Relaxed structures: TiPdGe

The amount of Pb in TiPdGe was varied, by putting it in place of one Ge atom (next to 6 Pd and 3 Ti) in cells of 27 and 18 atoms. In each cell the atoms and the lattice relaxed.

Pb substituting for Ge (next to 6 Pd and 3 Ti) in TiPdGe (P-62m), 11.1% Pb, relaxed in r2SCAN:
{"group": "R3m", "cell": {"a": 11.524, "c": 11.273}, "sites": [["Ge", "3a", 0, 0, 0.3356], ["Ge", "3a", 0, 0, 0.6655], ["Ge", "18c", 0.0019, 0.3346, 0.1675], ["Pb", "3a", 0, 0, 0.9964], ["Pd", "9b", 0.1722, 0.0861, 0.5023], ["Pd", "9b", 0.1788, 0.0894, 0.1765], ["Pd", "9b", 0.1812, 0.0906, 0.8183], ["Ti", "9b", 0.0479, 0.5239, 0.6687], ["Ti", "9b", 0.0549, 0.5274, 0.3344], ["Ti", "9b", 0.061, 0.5305, 0.9991]]}

Pb substituting for Ge (next to 6 Pd and 3 Ti) in TiPdGe (P-62m), 11.1% Pb, relaxed in PBEsol:
{"group": "R3m", "cell": {"a": 11.46, "c": 11.167}, "sites": [["Ge", "3a", 0, 0, 0.3358], ["Ge", "3a", 0, 0, 0.6657], ["Ge", "18c", 0.002, 0.3346, 0.1673], ["Pb", "3a", 0, 0, 0.9964], ["Pd", "9b", 0.1715, 0.0858, 0.5024], ["Pd", "9b", 0.178, 0.089, 0.1766], ["Pd", "9b", 0.1806, 0.0903, 0.8186], ["Ti", "9b", 0.0487, 0.5243, 0.6682], ["Ti", "9b", 0.0545, 0.5272, 0.3343], ["Ti", "9b", 0.0611, 0.5305, 0.9992]]}

Pb substituting for Ge (next to 6 Pd and 3 Ti) in TiPdGe (P-62m), 11.1% Pb, relaxed in r2SCAN+SOC:
{"group": "R3m", "cell": {"a": 11.518, "c": 11.276}, "sites": [["Ge", "3a", 0, 0, 0.3355], ["Ge", "3a", 0, 0, 0.6655], ["Ge", "18c", 0.0019, 0.3346, 0.1674], ["Pb", "3a", 0, 0, 0.9967], ["Pd", "9b", 0.1722, 0.0861, 0.5021], ["Pd", "9b", 0.1788, 0.0894, 0.1766], ["Pd", "9b", 0.181, 0.0905, 0.8187], ["Ti", "9b", 0.0482, 0.5241, 0.6686], ["Ti", "9b", 0.0552, 0.5276, 0.3343], ["Ti", "9b", 0.0607, 0.5303, 0.9991]]}

Pb substituting for Ge (next to 6 Pd and 3 Ti) in TiPdGe (P-62m), 11.1% Pb, relaxed in HSE06:
{"group": "R3m", "cell": {"a": 11.579, "c": 11.068}, "sites": [["Ge", "3a", 0, 0, 0.3363], ["Ge", "3a", 0, 0, 0.6662], ["Ge", "18c", 0.002, 0.3342, 0.1674], ["Pb", "3a", 0, 0, 0.9953], ["Pd", "9b", 0.1739, 0.0869, 0.5037], ["Pd", "9b", 0.1797, 0.0898, 0.1762], ["Pd", "9b", 0.1833, 0.0916, 0.8173], ["Ti", "9b", 0.0504, 0.5252, 0.6681], ["Ti", "9b", 0.0558, 0.5279, 0.3341], ["Ti", "9b", 0.0634, 0.5317, 0.9999]]}

Pb substituting for Ge (next to 6 Pd and 3 Ti) in TiPdGe (P-62m), 16.7% Pb, relaxed in r2SCAN:
{"group": "P31m", "cell": {"a": 6.701, "c": 7.511}, "sites": [["Ge", "1a", 0, 0, 0.5], ["Ge", "2b", "1/3", "2/3", 0.2511], ["Ge", "2b", "1/3", "2/3", 0.749], ["Pb", "1a", 0, 0, 0.9999], ["Pd", "3c", 0, 0.7292, 0.7305], ["Pd", "3c", 0, 0.7293, 0.2694], ["Ti", "3c", 0, 0.4074, 0.4998], ["Ti", "3c", 0, 0.435, 0.0002]]}

Pb substituting for Ge (next to 6 Pd and 3 Ti) in TiPdGe (P-62m), 16.7% Pb, relaxed in PBEsol:
{"group": "P31m", "cell": {"a": 6.662, "c": 7.446}, "sites": [["Ge", "1a", 0, 0, 0.5], ["Ge", "2b", "1/3", "2/3", 0.2513], ["Ge", "2b", "1/3", "2/3", 0.7486], ["Pb", "1a", 0, 0, 0.0001], ["Pd", "3c", 0, 0.7305, 0.2696], ["Pd", "3c", 0, 0.7306, 0.7305], ["Ti", "3c", 0, 0.4072, 0.5001], ["Ti", "3c", 0, 0.4345, 0.9999]]}

Pb substituting for Ge (next to 6 Pd and 3 Ti) in TiPdGe (P-62m), 16.7% Pb, relaxed in r2SCAN+SOC:
{"group": "P31m", "cell": {"a": 6.698, "c": 7.509}, "sites": [["Ge", "1a", 0, 0, 0.5], ["Ge", "2b", "1/3", "2/3", 0.2509], ["Ge", "2b", "1/3", "2/3", 0.7491], ["Pb", "1a", 0, 0, 0], ["Pd", "3c", 0, 0.7292, 0.7309], ["Pd", "3c", 0, 0.7293, 0.269], ["Ti", "3c", 0, 0.4079, 0.4999], ["Ti", "3c", 0, 0.4335, 0.0001]]}

Pb substituting for Ge (next to 6 Pd and 3 Ti) in TiPdGe (P-62m), 16.7% Pb, relaxed in HSE06:
{"group": "P31m", "cell": {"a": 6.735, "c": 7.377}, "sites": [["Ge", "1a", 0, 0, 0.4999], ["Ge", "2b", "1/3", "2/3", 0.2502], ["Ge", "2b", "1/3", "2/3", 0.7495], ["Pb", "1a", 0, 0, 0.0003], ["Pd", "3c", 0, 0.7266, 0.2708], ["Pd", "3c", 0, 0.7269, 0.7294], ["Ti", "3c", 0, 0.4062, 0.5004], ["Ti", "3c", 0, 0.4286, 0.9995]]}
